Relaxed structures: La3Tl3S3TeSe2

In La3Tl3S3TeSe2, a fraction x of the La atoms was replaced by Y. Every composition used one cell of 12 atoms with 3 of these sites, and the atoms and the lattice relaxed.

La3Tl3S3TeSe2 (Cm), relaxed in TM (VASP):
{"group": "Cm", "cell": {"a": 7.501, "b": 12.999, "c": 8.014, "beta": 108.29}, "sites": [["La", "2a", 0.166, 0, 0.5146], ["La", "4b", 0.1753, 0.3303, 0.5161], ["S", "2a", 0.3992, 0.5, 0.6996], ["S", "4b", 0.4013, 0.1632, 0.7001], ["Se", "4b", 0.4288, 0.3326, 0.2886], ["Te", "2a", 0.4183, 0, 0.2517], ["Tl", "2a", 0.1881, 0.5, 0.997], ["Tl", "4b", 0.1546, 0.1782, 0.0012]]}

La3Tl3S3TeSe2 (Cm), relaxed in r2SCAN0 (our DFT code):
{"group": "Cm", "cell": {"a": 7.585, "b": 13.144, "c": 8.098, "beta": 108.32}, "sites": [["La", "2a", 0.1655, 0, 0.5154], ["La", "4b", 0.1755, 0.3299, 0.5149], ["S", "2a", 0.3958, 0.5, 0.6936], ["S", "4b", 0.4002, 0.1637, 0.6939], ["Se", "4b", 0.4297, 0.3329, 0.2898], ["Te", "2a", 0.4182, 0, 0.2535], ["Tl", "2a", 0.186, 0.5, 0.9997], ["Tl", "4b", 0.1576, 0.1774, 0.0077]]}

La3Tl3S3TeSe2 (Cm), relaxed in rev-vdW-DF2 (CP2K):
{"group": "Cm", "cell": {"a": 7.581, "b": 13.134, "c": 8.055, "beta": 108.36}, "sites": [["La", "2a", 0.1674, 0, 0.4837], ["La", "4b", 0.1577, 0.33, 0.484], ["S", "2a", 0.4352, 0, 0.3005], ["S", "4b", 0.4318, 0.3365, 0.3002], ["Se", "4b", 0.4039, 0.1671, 0.7109], ["Te", "2a", 0.4143, 0.5, 0.7443], ["Tl", "2a", 0.1487, 0.5, 0.005], ["Tl", "4b", 0.1779, 0.177, 0.0008]]}

La2YTl3S3TeSe2 (P1), relaxed in PBEsol (our DFT code):
12
Lattice="7.347 0.0074 -0.0082 -3.667 6.3653 -0.0072 -2.4734 -0.0156 7.523" pbc="T T T"
Tl -0.122 4.377 0.011
Tl 3.603 6.245 0.009
Te 1.257 2.158 1.924
Se -2.51 4.251 2.16
Se 1.241 6.31 2.178
Y 2.467 4.292 3.823
La -1.275 2.115 3.891
La -1.201 6.319 3.906
S 3.595 2.237 5.216
S 0.13 4.188 5.238
S -3.734 6.297 5.235
Tl 1.366 2.098 7.486

La2YTl3S3TeSe2 (P1), relaxed in TM (VASP):
12
Lattice="7.3531 0.009 -0.008 -3.6687 6.373 -0.0088 -2.4751 -0.0178 7.6533" pbc="T T T"
Tl -0.124 4.396 0.002
Tl 3.595 6.25 -0.005
Te 1.263 2.163 1.952
Se -2.518 4.26 2.209
Se 1.244 6.311 2.23
La -1.272 2.118 3.944
Y 2.468 4.295 3.888
La -1.204 6.329 3.966
S 3.607 2.241 5.309
S 0.127 4.19 5.335
S -3.743 6.307 5.329
Tl 1.39 2.086 7.618

La2YTl3S3TeSe2 (P1), relaxed in r2SCAN0 (our DFT code):
12
Lattice="7.4412 0.0078 -0.0099 -3.7138 6.4493 -0.0071 -2.5066 -0.0165 7.7182" pbc="T T T"
Tl -0.128 4.441 0.047
Tl 3.646 6.317 0.053
Te 1.271 2.194 1.98
Se -2.55 4.304 2.244
Se 1.266 6.386 2.258
Y 2.501 4.35 3.919
La -1.293 2.14 3.985
La -1.215 6.402 3.984
S 3.638 2.264 5.307
S 0.13 4.249 5.329
S -3.775 6.377 5.328
Tl 1.382 2.131 7.7

La2YTl3S3TeSe2 (P1), relaxed in HSE06 (VASP):
12
Lattice="7.4415 0.0065 -0.012 -3.7151 6.4483 -0.0061 -2.5088 -0.016 7.7388" pbc="T T T"
Tl 3.884 2.148 -0.01
Tl -0.134 4.437 0.061
Tl 3.646 6.314 0.067
Te 1.269 2.193 1.991
Se -2.55 4.3 2.256
Se 1.264 6.387 2.263
Y 2.5 4.35 3.929
La -1.295 2.14 3.998
La -1.215 6.399 3.993
S 3.634 2.259 5.304
S 0.129 4.252 5.324
S -3.772 6.377 5.326

La2YTl3S3TeSe2 (P1), relaxed in rev-vdW-DF2 (CP2K):
12
Lattice="7.432 0.0083 -0.0063 -3.7088 6.4394 -0.0096 -2.4999 -0.0175 7.6821" pbc="T T T"
Tl 3.648 6.326 -0.014
Te 1.275 2.193 1.991
Se -2.55 4.298 2.228
Se 1.266 6.374 2.246
Y 2.497 4.343 3.917
La -1.291 2.139 3.97
La -1.213 6.391 3.974
S 3.635 2.267 5.323
S 0.136 4.239 5.346
S -3.78 6.364 5.339
Tl 1.383 2.113 7.632
Tl -2.617 4.409 7.669

LaY2Tl3S3TeSe2 (Cm), relaxed in PBEsol (our DFT code):
{"group": "Cm", "cell": {"a": 7.195, "b": 12.499, "c": 7.959, "beta": 107.9}, "sites": [["La", "2a", 0.1686, 0, 0.5214], ["S", "2a", 0.3795, 0.5, 0.6914], ["S", "4b", 0.4097, 0.1717, 0.6957], ["Se", "4b", 0.4265, 0.3292, 0.2924], ["Te", "2a", 0.4281, 0, 0.2613], ["Tl", "2a", 0.1897, 0.5, 0.9961], ["Tl", "4b", 0.152, 0.1758, 0.0024], ["Y", "4b", 0.1746, 0.3294, 0.5118]]}

LaY2Tl3S3TeSe2 (Cm), relaxed in HSE06 (VASP):
{"group": "Cm", "cell": {"a": 7.294, "b": 12.672, "c": 8.153, "beta": 107.78}, "sites": [["La", "2a", 0.1653, 0, 0.48], ["S", "2a", 0.4566, 0, 0.3163], ["S", "4b", 0.4254, 0.3281, 0.3122], ["Se", "4b", 0.4057, 0.171, 0.7035], ["Te", "2a", 0.4045, 0.5, 0.7375], ["Tl", "2a", 0.1426, 0.5, 0.0009], ["Tl", "4b", 0.1801, 0.1767, 0.9905], ["Y", "4b", 0.1586, 0.3292, 0.4891]]}

LaY2Tl3S3TeSe2 (Cm), relaxed in rev-vdW-DF2 (CP2K):
{"group": "Cm", "cell": {"a": 7.276, "b": 12.644, "c": 8.107, "beta": 107.76}, "sites": [["La", "2a", 0.168, 0, 0.5205], ["S", "2a", 0.3779, 0.5, 0.6897], ["S", "4b", 0.4094, 0.1722, 0.6942], ["Se", "4b", 0.427, 0.3284, 0.2959], ["Te", "2a", 0.4306, 0, 0.2652], ["Tl", "2a", 0.1887, 0.5, 0.9947], ["Tl", "4b", 0.152, 0.1752, 0.9997], ["Y", "4b", 0.1749, 0.3292, 0.5126]]}

Y3Tl3S3TeSe2 (Cm), relaxed in PBEsol (our DFT code):
{"group": "Cm", "cell": {"a": 7.056, "b": 12.222, "c": 7.95, "beta": 107.29}, "sites": [["S", "2a", 0.4361, 0, 0.3049], ["S", "4b", 0.4333, 0.3371, 0.3044], ["Se", "4b", 0.4016, 0.1673, 0.7032], ["Te", "2a", 0.411, 0.5, 0.7362], ["Tl", "2a", 0.1486, 0.5, 0.0068], ["Tl", "4b", 0.1791, 0.1772, 0.0027], ["Y", "2a", 0.1695, 0, 0.4866], ["Y", "4b", 0.1575, 0.3294, 0.4852]]}

Y3Tl3S3TeSe2 (Cm), relaxed in r2SCAN0 (our DFT code):
{"group": "Cm", "cell": {"a": 7.154, "b": 12.395, "c": 8.108, "beta": 107.22}, "sites": [["S", "2a", 0.4385, 0, 0.3109], ["S", "4b", 0.4347, 0.3369, 0.3105], ["Se", "4b", 0.4, 0.1672, 0.6991], ["Te", "2a", 0.4104, 0.5, 0.7344], ["Tl", "2a", 0.1495, 0.5, 0.0064], ["Tl", "4b", 0.1778, 0.1775, 0.9971], ["Y", "2a", 0.1699, 0, 0.4872], ["Y", "4b", 0.1575, 0.3292, 0.4864]]}

Y3Tl3S3TeSe2 (Cm), relaxed in HSE06 (VASP):
{"group": "Cm", "cell": {"a": 7.157, "b": 12.398, "c": 8.119, "beta": 107.22}, "sites": [["S", "2a", 0.4392, 0, 0.3121], ["S", "4b", 0.4348, 0.3368, 0.3117], ["Se", "4b", 0.4, 0.1671, 0.6991], ["Te", "2a", 0.4102, 0.5, 0.7338], ["Tl", "2a", 0.1499, 0.5, 0.0056], ["Tl", "4b", 0.1775, 0.1773, 0.9963], ["Y", "2a", 0.17, 0, 0.4869], ["Y", "4b", 0.1573, 0.329, 0.4863]]}

Y3Tl3S3TeSe2 (Cm), relaxed in rev-vdW-DF2 (CP2K):
{"group": "Cm", "cell": {"a": 7.133, "b": 12.357, "c": 8.09, "beta": 107.15}, "sites": [["S", "2a", 0.396, 0.5, 0.6923], ["S", "4b", 0.3988, 0.163, 0.6928], ["Se", "4b", 0.433, 0.3328, 0.3007], ["Te", "2a", 0.4234, 0, 0.268], ["Tl", "2a", 0.1852, 0.5, 0.9933], ["Tl", "4b", 0.154, 0.1769, 0.995], ["Y", "2a", 0.1636, 0, 0.5141], ["Y", "4b", 0.1759, 0.3292, 0.515]]}
